Crystal record: TaW3 (Ama2)

The starting structure is that of W (Pm-3n), with 1/4 of the W replaced by Ta in one ordered arrangement.

Method
VASP relaxed the cell in PBE, with PBE PAW potentials (Ta_pv, W_sv), a 450 eV cutoff, Gaussian smearing of 0.1 eV. A copy was also relaxed with the machine-learned potential PET-OMat-S.

Computing times, on virtual CPUs of a shared server
Method | k-points | One run
PBE (VASP) | 7×7×7 | 3.1 min on 2 CPUs
PET-OMat-S | n/a | under 1 s on 1 CPU
One run is the wall time to compute the 8-atom cell from scratch, at fixed geometry with those k-points, plus any analysis of its bands, orbitals and charges, which differs between methods.

The density of states is a broadened average over interpolated bands, and can be 20% or more from the value at the Fermi level itself. The k-mesh alone can make changes of about 3% in the density of states, so its trend here is hardly resolved.

Structure
data_TaW3
_symmetry_space_group_name_H-M 'Ama2'
_symmetry_Int_Tables_number 40
_cell_length_a 5.127
_cell_length_b 7.257
_cell_length_c 7.26
_cell_angle_alpha 90
_cell_angle_beta 90
_cell_angle_gamma 90
loop_
_atom_site_label
_atom_site_fract_x
_atom_site_fract_y
_atom_site_fract_z
Ta1 0.25 0.1243 0.1264
W1 0 0 0.4967
W2 0.25 0.3732 0.3769
W3 0.25 0.2452 0.7499

Properties
Property | PBE | PET-OMat-S
Formation energy (eV/atom) | 0.042 | 0.062
Volume per atom (Å³) | 16.88 | 16.93
Bulk modulus (GPa) | n/a | 257
Density of states at E_F (states/eV per atom) | 0.65 | n/a

It has no band gap in PBE, and the states at the Fermi level are mainly W d.

Stability
At 0 K, PET-OMat-S finds no imaginary vibration in a supercell of 64 atoms. In PBE it is unstable against its elements.